Relaxed structures: Sn2ZrTiO6

In Sn2ZrTiO6, every Sn atom was replaced by Mg, Ca or Ge. Each began in the structure of Sn2ZrTiO6, and the atoms and the lattice relaxed within its symmetry.

Ge2ZrTiO6 (P4/mmm), held on the lattice of Sn2ZrTiO6, relaxed in PBEsol (VASP):
{"group": "P4/mmm", "cell": {"a": 4.04, "c": 7.992}, "sites": [["Ge", "2g", 0, 0, 0.2751], ["O", "2e", 0, 0.5, 0.5], ["O", "2f", 0, 0.5, 0], ["O", "2h", 0.5, 0.5, 0.2646], ["Ti", "1d", 0.5, 0.5, 0.5], ["Zr", "1c", 0.5, 0.5, 0]]}
